Relaxed structures: PbTiO3

In PbTiO3, every Ti atom was replaced by Zr, Sn or Hf. Each began in the structure of PbTiO3, and the atoms and the lattice relaxed within its symmetry.

PbSnO3 (Pm-3m), held on the lattice of PbTiO3, relaxed in PBEsol (GPAW):
{"group": "Pm-3m", "cell": {"a": 3.923}, "sites": [["O", "3c", 0, 0.5, 0.5], ["Pb", "1a", 0, 0, 0], ["Sn", "1b", 0.5, 0.5, 0.5]]}
